InSb2AlAs4 (I-4)

This crystal was built from InGa2AlP4 (I-4; itself made from AlP by substitution) by replacing P by As, then replacing Ga by Sb.

We optimised the atoms and lattice with plane-wave r2SCAN in VASP, keeping the symmetry. We then ran TM (VASP) and PBEsol+D3(BJ) (GPAW) on the result. For comparison we relaxed it with PBEsol (VASP).

Computing times, on virtual CPUs of a shared Intel Xeon server
Method | k-points | One run
r2SCAN (VASP) | 9×9×9 | not given
r2SCAN (GPAW) | 9×9×9 | 8.1 min on 8 CPUs
PBEsol (VASP) | 9×9×9 | not given
PBEsol+D3(BJ) (GPAW) | 9×9×9 | 4.8 min on 4 CPUs
TM (VASP) | 9×9×9 | not given
LAK (VASP) | 9×9×9 | not given
HSE06 (VASP) | 5×5×5 | not given
One run is the wall time to compute the 8-atom cell from scratch, at fixed geometry with those k-points, plus any analysis of its bands, orbitals and charges, which differs between methods.

A machine-learned potential finds that this structure, once disturbed, distorts and gains at least 103 meV per atom. TM is Tao and Mo's meta-GGA, which comes from an expansion of the density matrix. The density of states is a broadened average over interpolated bands, and can be 20% or more from the value at the Fermi level itself.

The crystal is tetragonal (I-4). Its primitive cell in POSCAR format:
InSb2AlAs4
1.0
-3.1229 3.1229 6.0909
3.1229 -3.1229 6.0909
3.1229 3.1229 -6.0909
Al As Sb In
1 4 2 1
Direct
0.75 0.25 0.5
0.6329 0.1544 0.0493
0.4164 0.3671 0.5216
0.1052 0.5836 0.9507
0.8456 0.8948 0.4784
0 0 0
0.25 0.75 0.5
0.5 0.5 0

Method | Formation energy (eV/atom) | Volume per atom (Å³) | Density of states within 0.4 eV of E_F (states/eV per atom)
r2SCAN | 0.044 | 29.70 | 0.39
PBEsol | 0.137 | 29.26 | 0.48
TM | n/a | n/a | 0.45
PBEsol+D3(BJ) | n/a | n/a | 0.46

It has no band gap in r2SCAN, and the states at the Fermi level are mainly As p and Sb p.

In r2SCAN it is unstable against its elements.